Relaxed structures: ScInAl2N4

In ScInAl2N4, every In atom was replaced by Ga or Y. Each began in the structure of ScInAl2N4, and the atoms and the lattice relaxed within its symmetry.

ScYAl2N4 (R3m), held on the lattice of ScInAl2N4, relaxed in PBEsol (VASP):
{"group": "R3m", "cell": {"a": 3.057, "c": 29.977}, "sites": [["Al", "3a", 0, 0, 0.4977], ["Al", "3a", 0, 0, 0.7549], ["N", "3a", 0, 0, 0.1265], ["N", "3a", 0, 0, 0.3853], ["N", "3a", 0, 0, 0.6207], ["N", "3a", 0, 0, 0.8679], ["Sc", "3a", 0, 0, 0.2441], ["Y", "3a", 0, 0, 0.003]]}
